Relaxed structures: Mg2FeH6

In Mg2FeH6, every Mg atom was replaced by Ca, Zn or Sr. Each began in the structure of Mg2FeH6, and the atoms and the lattice relaxed within its symmetry.

Mg2FeH6 (Fm-3m), relaxed in PBEsol (VASP):
{"group": "Fm-3m", "cell": {"a": 6.336}, "sites": [["Fe", "4a", 0, 0, 0], ["H", "24e", 0, 0, 0.2449], ["Mg", "8c", 0.25, 0.25, 0.25]]}

Ca2FeH6 (Fm-3m), relaxed in PBEsol (VASP):
{"group": "Fm-3m", "cell": {"a": 6.931}, "sites": [["Ca", "8c", 0.25, 0.25, 0.25], ["Fe", "4a", 0, 0, 0], ["H", "24e", 0, 0, 0.2294]]}

Ca2FeH6 (Fm-3m), relaxed in LDA (GPAW):
{"group": "Fm-3m", "cell": {"a": 6.851}, "sites": [["Ca", "8c", 0.25, 0.25, 0.25], ["Fe", "4a", 0, 0, 0], ["H", "24e", 0, 0, 0.2305]]}

Ca2FeH6 (Fm-3m), relaxed in r2SCAN (GPAW):
{"group": "Fm-3m", "cell": {"a": 6.99}, "sites": [["Ca", "8c", 0.25, 0.25, 0.25], ["Fe", "4a", 0, 0, 0], ["H", "24e", 0, 0, 0.2283]]}

Zn2FeH6 (Fm-3m), unstable to distortion according to a learned potential, relaxed in r2SCAN (GPAW):
{"group": "Fm-3m", "cell": {"a": 6.215}, "sites": [["Fe", "4a", 0, 0, 0], ["H", "24e", 0, 0, 0.2468], ["Zn", "8c", 0.25, 0.25, 0.25]]}

Sr2FeH6 (Fm-3m), relaxed in PBEsol (VASP):
{"group": "Fm-3m", "cell": {"a": 7.346}, "sites": [["Fe", "4a", 0, 0, 0], ["H", "24e", 0, 0, 0.2183], ["Sr", "8c", 0.25, 0.25, 0.25]]}

Sr2FeH6 (Fm-3m), relaxed in LDA (GPAW):
{"group": "Fm-3m", "cell": {"a": 7.267}, "sites": [["Fe", "4a", 0, 0, 0], ["H", "24e", 0, 0, 0.219], ["Sr", "8c", 0.25, 0.25, 0.25]]}
